Computed properties of KSeAsS (Cc)

The starting structure is a calculated one, made by putting other elements into a structure from the Materials Project or the Crystallography Open Database and relaxing it with the learned potential PET-OMat.

Structure relaxed by PBEsol in our DFT code. Also run on that structure: G0W0@r2SCAN (VASP). Relaxed separately: the machine-learned potential MACE-MPA-0.

Computing times, on virtual CPUs of a shared AMD EPYC server
Method | k-points | One run
PBEsol (our DFT code) | 5×5×5 | 66 s on 1 CPU
HSE06 (our DFT code) | 3×3×3 | 75 s on 1 CPU
PBE0 (our DFT code) | 3×3×3 | 86 s on 1 CPU
G0W0@r2SCAN (VASP) | 2×2×3 | not given
evGW0@r2SCAN (VASP) | 2×2×3 | not given
RPA@r2SCAN (VASP) | n/a | not given
MACE-MPA-0 | n/a | under 1 s on 1 CPU
One run is the wall time to compute the 8-atom cell from scratch, at fixed geometry with those k-points, plus any analysis of its bands, orbitals and charges, which differs between methods. Semilocal runs correct the energies, forces and stresses of HSE06 (our DFT code) and PBE0 (our DFT code) for a coarse k-mesh, and a single run's time leaves them out. The RPA's time for a cell covers about twenty starts of its program, on the primitive cell and several k-meshes, which count as one run.

The G0W0@r2SCAN gap is rough, as its basis and k-mesh aren't fully converged. The formation energy's elemental references include the S8 molecule.

Method | Band gap (eV) | Formation energy (eV/atom) | Volume per atom (Å³) | Mean static permittivity
PBEsol | 1.47 | −0.616 | 31.01 | 7.3
G0W0@r2SCAN | 2.80 | n/a | n/a | n/a
MACE-MPA-0 | n/a | −0.656 | 33.77 | n/a

In PBEsol the gap is nearly direct; the valence edge is mainly Se p, S p and As p; the conduction edge is mainly As p and Se p. The self-consistent evGW0@r2SCAN in the program VASP gives a band gap of 3.00 eV. PBEsol in the program GPAW has no result, as it relaxes the parent to another structure. PBEsol in the program VASP has no result, as it relaxes the parent to another structure. The cohesive energies that follow leave out zero-point motion and spin-orbit coupling. Auxiliary-field quantum Monte Carlo (AFQMC, in our DFT code with VASP) gives a cohesive energy of 3.09 ± 0.08 eV/atom at the PBEsol geometry, while PBEsol gives 3.29, r2SCAN gives 3.05, Hartree-Fock gives 1.49 and the RPA on Hartree-Fock's orbitals gives 2.71.

At 0 K, PBEsol finds almost no stiffness against one strain, though SG4 in the program VASP finds no imaginary vibration at the zone centre. The RPA's numerical error is about 5 meV per atom in a crystal with a clear gap and 15 in one without, or at times three times that, so it doesn't resolve smaller differences. In RPA@r2SCAN (VASP), at the PBEsol geometry and so with some strain energy, this crystal's formation energy from the elements is −0.781 eV/atom.

The crystal is monoclinic (Cc). Its primitive cell in extended XYZ format, in Å:
8
Lattice="7.2136 -3.1113 -0.0701 7.2136 3.1113 -0.0701 -2.4346 0 5.5507" pbc="T T T"
S 6.487 -1.431 2.863
S 7.704 1.431 0.087
K 4.757 -1.646 5.425
K 5.974 1.646 2.65
As 8.511 -1.29 3.632
As 9.728 1.29 0.857
Se 9.973 -1.055 1.632
Se 8.755 1.055 4.407